Relaxed structures: CdS

Films of CdS with (110) faces were cut to different thicknesses. Each has the bulk's composition, and bare surfaces. The in-plane lattice was held at the bulk's, and all atoms relaxed.

CdS (P42/mnm), relaxed in LDA (CP2K):
{"group": "P4_2/mnm", "cell": {"a": 7.053, "c": 4.136}, "sites": [["Cd", "4f", 0.1801, 0.1801, 0], ["S", "4g", 0.1818, 0.8182, 0]]}

The (110) surface of CdS (P42/mnm), 7.5 Å film, relaxed in r2SCAN (our DFT code):
12
Lattice="4.197 0 0 0 10.081 0 0 0 19.4362" pbc="T T F"
S 2.098 5.041 6.473
Cd 0 0 6.799
Cd 0 5.041 7.678
S 2.098 0 7.893
Cd 2.098 2.045 9.718
S 0 3.214 9.718
S 0 6.867 9.718
Cd 2.098 8.036 9.718
S 2.098 0 11.543
Cd 0 5.041 11.759
Cd 0 0 12.637
S 2.098 5.041 12.963

The (110) surface of CdS (P42/mnm), 7.5 Å film, relaxed in PBEsol (our DFT code):
12
Lattice="4.1454 0 0 0 10.0145 0 0 0 19.4362" pbc="T T F"
S 2.073 5.007 6.473
Cd 0 0 6.792
Cd 0 5.007 7.706
S 2.073 0 7.943
Cd 2.073 2.014 9.718
S 0 3.228 9.718
S 0 6.786 9.718
Cd 2.073 8.001 9.718
S 2.073 0 11.493
Cd 0 5.007 11.73
Cd 0 0 12.644
S 2.073 5.007 12.964

The (110) surface of CdS (P42/mnm), 7.5 Å film, relaxed in LDA (CP2K):
12
Lattice="4.1356 0 0 0 9.9738 0 0 0 19.4362" pbc="T T F"
S 2.068 4.987 6.47
Cd 0 0 6.773
Cd 0 4.987 7.704
S 2.068 0 7.967
Cd 2.068 2.007 9.718
S 0 3.231 9.718
S 0 6.742 9.718
Cd 2.068 7.967 9.718
S 2.068 0 11.47
Cd 0 4.987 11.732
Cd 0 0 12.663
S 2.068 4.987 12.966

The (110) surface of CdS (P42/mnm), 12.5 Å film, relaxed in r2SCAN (our DFT code):
20
Lattice="4.197 0 0 0 10.081 0 0 0 24.4435" pbc="T T F"
S 2.098 5.041 6.36
Cd 0 0 6.943
Cd 0 5.041 7.51
S 2.098 0 7.987
S 0 3.13 9.6
S 0 6.951 9.6
Cd 2.098 1.907 10.032
Cd 2.098 8.174 10.032
Cd 0 5.041 11.278
S 2.098 0 11.719
S 2.098 5.041 12.725
Cd 0 0 13.165
Cd 2.098 3.134 14.411
Cd 2.098 6.947 14.411
S 0 1.91 14.843
S 0 8.171 14.843
S 2.098 5.041 16.457
Cd 0 0 16.933
Cd 0 5.041 17.5
S 2.098 0 18.083

The (110) surface of CdS (P42/mnm), 12.5 Å film, relaxed in PBEsol (our DFT code):
20
Lattice="4.1454 0 0 0 10.0145 0 0 0 24.4435" pbc="T T F"
S 2.073 5.007 6.389
Cd 0 0 6.957
Cd 0 5.007 7.567
S 2.073 0 8.039
S 0 3.143 9.616
S 0 6.872 9.616
Cd 2.073 1.899 10.027
Cd 2.073 8.115 10.027
Cd 0 5.007 11.318
S 2.073 0 11.688
S 2.073 5.007 12.756
Cd 0 0 13.125
Cd 2.073 3.108 14.417
Cd 2.073 6.907 14.417
S 0 1.864 14.827
S 0 8.15 14.827
S 2.073 5.007 16.405
Cd 0 0 16.877
Cd 0 5.007 17.486
S 2.073 0 18.054

The (110) surface of CdS (P42/mnm), 12.5 Å film, relaxed in LDA (CP2K):
20
Lattice="4.1356 0 0 0 9.9738 0 0 0 24.4435" pbc="T T F"
S 2.068 4.987 6.393
Cd 0 0 6.979
Cd 0 4.987 7.571
S 2.068 0 8.085
S 0 3.145 9.616
S 0 6.829 9.616
Cd 2.068 1.909 10.037
Cd 2.068 8.065 10.037
Cd 0 4.987 11.336
S 2.068 0 11.683
S 2.068 4.987 12.761
Cd 0 0 13.107
Cd 2.068 3.078 14.407
Cd 2.068 6.896 14.407
S 0 1.842 14.827
S 0 8.132 14.827
S 2.068 4.987 16.359
Cd 0 0 16.872
Cd 0 4.987 17.465
S 2.068 0 18.05

The (110) surface of CdS (P42/mnm), 17.5 Å film, relaxed in r2SCAN (our DFT code):
28
Lattice="4.197 0 0 0 10.081 0 0 0 29.4507" pbc="T T F"
S 2.098 5.041 6.367
Cd 0 0 6.87
Cd 0 5.041 7.53
S 2.098 0 7.922
S 0 3.182 9.629
S 0 6.899 9.629
Cd 2.098 1.943 9.947
Cd 2.098 8.138 9.947
Cd 0 5.041 11.394
S 2.098 0 11.593
S 2.098 5.041 12.83
Cd 0 0 12.977
S 0 1.885 14.725
Cd 2.098 3.287 14.725
Cd 2.098 6.794 14.725
S 0 8.196 14.725
Cd 0 0 16.474
S 2.098 5.041 16.621
S 2.098 0 17.858
Cd 0 5.041 18.057
Cd 2.098 1.943 19.503
Cd 2.098 8.138 19.503
S 0 3.182 19.821
S 0 6.899 19.821
S 2.098 0 21.529
Cd 0 5.041 21.921
Cd 0 0 22.58
S 2.098 5.041 23.084

The (110) surface of CdS (P42/mnm), 17.5 Å film, relaxed in PBEsol (our DFT code):
28
Lattice="4.1454 0 0 0 10.0145 0 0 0 29.4507" pbc="T T F"
S 2.073 5.007 6.41
Cd 0 0 6.905
Cd 0 5.007 7.602
S 2.073 0 7.997
S 0 3.188 9.656
S 0 6.826 9.656
Cd 2.073 1.928 9.962
Cd 2.073 8.086 9.962
Cd 0 5.007 11.433
S 2.073 0 11.592
S 2.073 5.007 12.861
Cd 0 0 12.979
S 0 1.855 14.725
Cd 2.073 3.256 14.725
Cd 2.073 6.758 14.725
S 0 8.159 14.725
Cd 0 0 16.472
S 2.073 5.007 16.59
S 2.073 0 17.859
Cd 0 5.007 18.018
Cd 2.073 1.928 19.489
Cd 2.073 8.086 19.489
S 0 3.188 19.795
S 0 6.826 19.795
S 2.073 0 21.454
Cd 0 5.007 21.849
Cd 0 0 22.545
S 2.073 5.007 23.041

The (110) surface of CdS (P42/mnm), 17.5 Å film, relaxed in LDA (CP2K):
28
Lattice="4.1356 0 0 0 9.9738 0 0 0 29.4507" pbc="T T F"
S 2.068 4.987 6.425
Cd 0 0 6.922
Cd 0 4.987 7.62
S 2.068 0 8.042
S 0 3.191 9.67
S 0 6.783 9.67
Cd 2.068 1.932 9.972
Cd 2.068 8.041 9.972
Cd 0 4.987 11.465
S 2.068 0 11.594
S 2.068 4.987 12.879
Cd 0 0 12.972
S 0 1.838 14.725
Cd 2.068 3.228 14.725
Cd 2.068 6.745 14.725
S 0 8.135 14.725
Cd 0 0 16.478
S 2.068 4.987 16.572
S 2.068 0 17.856
Cd 0 4.987 17.986
Cd 2.068 1.932 19.479
Cd 2.068 8.041 19.479
S 0 3.191 19.781
S 0 6.783 19.781
S 2.068 0 21.408
Cd 0 4.987 21.83
Cd 0 0 22.528
S 2.068 4.987 23.026
